Relaxed structures: CoNiSi4

Films of CoNiSi4 with (11-20) faces were cut to different thicknesses. Each has the bulk's composition, and bare surfaces. Indices refer to the conventional cell of the ordered crystal (R-3m). On the cubic axes of the simpler crystal in which Co and Ni aren't told apart, (11-20) is of the type {110}. The in-plane lattice was held at the bulk's, and all atoms relaxed.

CoNiSi4 (R-3m), relaxed in LDA (VASP):
{"group": "R-3m", "cell": {"a": 3.749, "c": 18.411}, "sites": [["Co", "3b", 0, 0, 0.5], ["Ni", "3a", 0, 0, 0], ["Si", "6c", 0, 0, 0.1268], ["Si", "6c", 0, 0, 0.377]]}

The (11-20) surface of CoNiSi4 (R-3m), 3.7 Å film, relaxed in LDA (VASP):
12
Lattice="6.5077 0.0001 0 -2.1604 6.1244 0 0 0 14.8747" pbc="T T F"
Ni -1.08 3.062 6.427
Co 3.254 0 6.465
Si 5.451 0.718 6.561
Si 3.21 2.302 6.565
Si 1.137 3.822 6.565
Si -1.103 5.406 6.561
Si 2.217 0.76 8.31
Si -0.023 2.344 8.313
Si 4.37 3.781 8.313
Si 2.13 5.365 8.31
Ni 0 0 8.448
Co 2.174 3.062 8.409

The (11-20) surface of CoNiSi4 (R-3m), 5.6 Å film, relaxed in LDA (VASP):
18
Lattice="6.5077 0.0001 0 -2.1604 6.1244 0 0 0 16.7494" pbc="T T F"
Co 3.254 0 6.527
Si 5.424 0.734 6.47
Si 3.239 2.281 6.519
Ni -1.08 3.062 6.543
Si 1.108 3.843 6.519
Si -1.077 5.39 6.47
Ni 0 0 8.375
Si 2.2 0.752 8.375
Si 0.025 2.289 8.375
Co 2.174 3.062 8.375
Si 4.322 3.836 8.375
Si 2.148 5.373 8.375
Co 3.254 0 10.223
Si 3.239 2.281 10.231
Ni -1.08 3.062 10.207
Si 1.108 3.843 10.231
Si 5.424 0.734 10.279
Si -1.077 5.39 10.279

The (11-20) surface of CoNiSi4 (R-3m), 7.5 Å film, relaxed in LDA (VASP):
24
Lattice="6.5077 0.0001 0 -2.1604 6.1244 0 0 0 18.6241" pbc="T T F"
Co 3.254 0 6.485
Si 5.467 0.698 6.486
Si 3.185 2.311 6.479
Ni -1.08 3.062 6.463
Si 1.162 3.813 6.479
Si -1.12 5.427 6.486
Si 2.211 0.765 8.331
Si 0.033 2.303 8.299
Si 4.315 3.821 8.299
Si 2.136 5.36 8.331
Co 2.174 3.062 8.422
Ni 0 0 8.476
Ni -1.08 3.062 10.148
Co 3.254 0 10.202
Si 5.395 0.759 10.325
Si 3.217 2.297 10.294
Si 1.131 3.827 10.294
Si -1.047 5.365 10.325
Si 2.243 0.751 12.145
Si -0.04 2.365 12.138
Co 2.174 3.062 12.139
Si 4.387 3.76 12.138
Si 2.105 5.374 12.145
Ni 0 0 12.162
